Relaxed structures: LaRu4P12

In LaRu4P12, one Ru atom in 8 was replaced by Mn, Co or Ni. All runs used one cell of 34 atoms, in which the atoms and the lattice relaxed.

Mn substituting for Ru in LaRu4P12 (Im-3), 1 in 8, spin-polarized, relaxed in r2SCAN:
{"group": "R-3", "cell": {"a": 11.438, "c": 14.008}, "sites": [["La", "6c", 0, 0, 0.2536], ["Mn", "3a", 0, 0, 0], ["P", "18f", 0.0233, 0.8327, 0.5826], ["P", "18f", 0.0238, 0.8321, 0.0843], ["P", "18f", 0.047, 0.4514, 0.3453], ["P", "18f", 0.0476, 0.4523, 0.8456], ["Ru", "3b", 0, 0, 0.5], ["Ru", "9d", 0, 0.5, 0.5], ["Ru", "9e", 0, 0.5, 0]]}

Mn substituting for Ru in LaRu4P12 (Im-3), 1 in 8, spin-polarized, relaxed in PBEsol:
{"group": "R-3", "cell": {"a": 11.34, "c": 13.894}, "sites": [["La", "6c", 0, 0, 0.251], ["Mn", "3a", 0, 0, 0], ["P", "18f", 0.0217, 0.8343, 0.0824], ["P", "18f", 0.0229, 0.8326, 0.5825], ["P", "18f", 0.0462, 0.4504, 0.3457], ["P", "18f", 0.0475, 0.4515, 0.8459], ["Ru", "3b", 0, 0, 0.5], ["Ru", "9d", 0, 0.5, 0.5], ["Ru", "9e", 0, 0.5, 0]]}

Co substituting for Ru in LaRu4P12 (Im-3), 1 in 8, relaxed in r2SCAN:
{"group": "R-3", "cell": {"a": 11.377, "c": 13.987}, "sites": [["Co", "3a", 0, 0, 0], ["La", "6c", 0, 0, 0.2529], ["P", "18f", 0.0215, 0.8364, 0.0816], ["P", "18f", 0.0244, 0.8328, 0.5827], ["P", "18f", 0.0448, 0.4503, 0.3453], ["P", "18f", 0.0483, 0.4527, 0.8452], ["Ru", "3b", 0, 0, 0.5], ["Ru", "9d", 0, 0.5, 0.5], ["Ru", "9e", 0, 0.5, 0]]}

Co substituting for Ru in LaRu4P12 (Im-3), 1 in 8, relaxed in PBEsol:
{"group": "R-3", "cell": {"a": 11.296, "c": 13.888}, "sites": [["Co", "3a", 0, 0, 0], ["La", "6c", 0, 0, 0.2525], ["P", "18f", 0.0201, 0.8366, 0.0811], ["P", "18f", 0.0235, 0.8327, 0.5825], ["P", "18f", 0.0447, 0.4496, 0.3458], ["P", "18f", 0.0484, 0.4523, 0.8458], ["Ru", "3b", 0, 0, 0.5], ["Ru", "9d", 0, 0.5, 0.5], ["Ru", "9e", 0, 0.5, 0]]}

Ni substituting for Ru in LaRu4P12 (Im-3), 1 in 8, relaxed in r2SCAN:
{"group": "R-3", "cell": {"a": 11.398, "c": 14.006}, "sites": [["La", "6c", 0, 0, 0.2557], ["Ni", "3a", 0, 0, 0], ["P", "18f", 0.0218, 0.8343, 0.0833], ["P", "18f", 0.0237, 0.8329, 0.5828], ["P", "18f", 0.0457, 0.4506, 0.3456], ["P", "18f", 0.0487, 0.4529, 0.8459], ["Ru", "3b", 0, 0, 0.5], ["Ru", "9d", 0, 0.5, 0.5], ["Ru", "9e", 0, 0.5, 0]]}

Ni substituting for Ru in LaRu4P12 (Im-3), 1 in 8, relaxed in PBEsol:
{"group": "R-3", "cell": {"a": 11.318, "c": 13.906}, "sites": [["La", "6c", 0, 0, 0.2552], ["Ni", "3a", 0, 0, 0], ["P", "18f", 0.0206, 0.8346, 0.0828], ["P", "18f", 0.0228, 0.8328, 0.5826], ["P", "18f", 0.0457, 0.45, 0.3461], ["P", "18f", 0.0487, 0.4524, 0.8464], ["Ru", "3b", 0, 0, 0.5], ["Ru", "9d", 0, 0.5, 0.5], ["Ru", "9e", 0, 0.5, 0]]}
